Relaxed structures: LaMnFeSi2

One point defect at a time was put into LaMnFeSi2: Fe-on-Si antisite; Si-on-Mn antisite; Fe vacancy. The perfect cell has 25 atoms. Its lattice was held, and the atoms relaxed.

LaMnFeSi2 (I-4m2), spin-polarized, relaxed in r2SCAN+rVV10:
{"group": "I-4m2", "cell": {"a": 4.1, "c": 10.569}, "sites": [["Fe", "2c", 0, 0.5, 0.25], ["La", "2a", 0, 0, 0], ["Mn", "2d", 0, 0.5, 0.75], ["Si", "4e", 0, 0, 0.381]]}

A neutral Fe-on-Si antisite in LaMnFeSi2 (I-4m2), 25-atom cell, spin-polarized, relaxed in PBEsol:
25
Lattice="1.9827 -5.9482 -5.1445 -1.9827 5.9482 -5.1445 5.9482 1.9827 -5.1445" pbc="T T T"
Fe 5.895 -0.043 -12.883
Mn 3.959 1.901 -12.872
La 0.015 0.009 -10.275
La 3.965 0 -10.262
La 3.983 3.94 -10.32
Si 1.983 5.948 -9.11
Si 1.94 -1.984 -8.9
Si 5.96 -2.002 -8.868
Si 1.971 2.002 -8.868
Fe 3.947 -1.92 -7.685
Mn 2.146 -0.007 -7.67
Mn 5.785 0.007 -7.67
Fe 3.984 1.92 -7.685
Fe 0 1.983 -7.715
Mn 1.99 4.047 -7.728
Si 0.052 -0.018 -6.596
Si -0.052 3.983 -6.596
Si 3.962 -3.958 -6.511
Si 3.969 3.958 -6.511
Fe 3.965 0 -6.398
La 1.965 2.008 -5.175
La 1.967 -1.992 -5.131
Si 0.043 0.001 -3.755
Fe 2.036 0.043 -2.594
Mn 0 1.983 -2.565

A neutral Si-on-Mn antisite in LaMnFeSi2 (I-4m2), 25-atom cell, spin-polarized, relaxed in PBEsol:
{"group": "I-4", "cell": {"a": 8.867, "c": 10.289}, "sites": [["Fe", "2c", 0, 0.5, 0.25], ["Fe", "8g", 0.0999, 0.2009, 0.7493], ["La", "2b", 0, 0, 0.5], ["La", "8g", 0.0989, 0.7012, 0.9995], ["Mn", "8g", 0.1021, 0.2004, 0.2497], ["Si", "2d", 0, 0.5, 0.75], ["Si", "4e", 0, 0, 0.1342], ["Si", "8g", 0.0988, 0.7, 0.3671], ["Si", "8g", 0.1024, 0.7042, 0.6277]]}

A neutral Fe vacancy in LaMnFeSi2 (I-4m2), 25-atom cell, spin-polarized, relaxed in PBEsol:
{"group": "I-4", "cell": {"a": 8.867, "c": 10.289}, "sites": [["Fe", "8g", 0.0975, 0.2018, 0.2524], ["La", "2a", 0, 0, 0], ["La", "8g", 0.1005, 0.6977, 0.5072], ["Mn", "2c", 0, 0.5, 0.25], ["Mn", "8g", 0.1041, 0.1867, 0.7503], ["Si", "4e", 0, 0, 0.3762], ["Si", "8g", 0.0981, 0.6959, 0.1277], ["Si", "8g", 0.1017, 0.7012, 0.857]]}

A neutral Fe vacancy in LaMnFeSi2 (I-4m2), 25-atom cell, spin-polarized, relaxed in r2SCAN+rVV10:
{"group": "I-4", "cell": {"a": 9.168, "c": 10.569}, "sites": [["Fe", "8g", 0.0934, 0.7048, 0.5013], ["La", "2c", 0, 0.5, 0.25], ["La", "8g", 0.0975, 0.1961, 0.7584], ["Mn", "2b", 0, 0, 0.5], ["Mn", "8g", 0.1049, 0.6922, 0.9997], ["Si", "4f", 0, 0.5, 0.633], ["Si", "8g", 0.0996, 0.1974, 0.3657], ["Si", "8g", 0.1054, 0.2101, 0.1274]]}
